Relaxed structures: ScIn3O6

In ScIn3O6, a fraction x of the In atoms was replaced by Ga. Every composition used one cell of 10 atoms with 3 of these sites, and the atoms and the lattice relaxed.

ScIn3O6 (R3), relaxed in WC (GPAW):
{"group": "R3", "cell": {"a": 5.454, "c": 14.473}, "sites": [["In", "3a", 0, 0, 0.3587], ["In", "3a", 0, 0, 0.6437], ["In", "3a", 0, 0, 0.8579], ["O", "9b", 0.0044, 0.7097, 0.2482], ["O", "9b", 0.0122, 0.308, 0.75], ["Sc", "3a", 0, 0, 0.1451]]}

ScIn2GaO6 (R3), relaxed in r2SCAN (VASP):
{"group": "R3", "cell": {"a": 5.352, "c": 14.215}, "sites": [["Ga", "3a", 0, 0, 0.3531], ["In", "3a", 0, 0, 0.6434], ["In", "3a", 0, 0, 0.8576], ["O", "9b", 0.0279, 0.3417, 0.4156], ["O", "9b", 0.0515, 0.6705, 0.9191], ["Sc", "3a", 0, 0, 0.1418]]}

ScIn2GaO6 (R3), relaxed in WC (GPAW):
{"group": "R3", "cell": {"a": 5.347, "c": 14.182}, "sites": [["Ga", "3a", 0, 0, 0.3529], ["In", "3a", 0, 0, 0.6437], ["In", "3a", 0, 0, 0.8583], ["O", "9b", 0.0269, 0.3454, 0.416], ["O", "9b", 0.0507, 0.6686, 0.9185], ["Sc", "3a", 0, 0, 0.1417]]}

ScInGa2O6 (R3), relaxed in WC (GPAW):
{"group": "R3", "cell": {"a": 5.234, "c": 13.832}, "sites": [["Ga", "3a", 0, 0, 0.1477], ["Ga", "3a", 0, 0, 0.6455], ["In", "3a", 0, 0, 0.3621], ["O", "9b", 0.0201, 0.3762, 0.9133], ["O", "9b", 0.0251, 0.6359, 0.4152], ["Sc", "3a", 0, 0, 0.8591]]}

ScGa3O6 (R3), relaxed in r2SCAN (VASP):
{"group": "R3", "cell": {"a": 5.085, "c": 13.692}, "sites": [["Ga", "3a", 0, 0, 0.3528], ["Ga", "3a", 0, 0, 0.6468], ["Ga", "3a", 0, 0, 0.8564], ["O", "9b", 0.0252, 0.6701, 0.9189], ["O", "9b", 0.0487, 0.3611, 0.4155], ["Sc", "3a", 0, 0, 0.1409]]}

ScGa3O6 (R3), relaxed in WC (GPAW):
{"group": "R3", "cell": {"a": 5.111, "c": 13.726}, "sites": [["Ga", "3a", 0, 0, 0.3523], ["Ga", "3a", 0, 0, 0.6471], ["Ga", "3a", 0, 0, 0.8557], ["O", "9b", 0.0282, 0.6686, 0.9184], ["O", "9b", 0.0458, 0.3634, 0.4161], ["Sc", "3a", 0, 0, 0.1413]]}
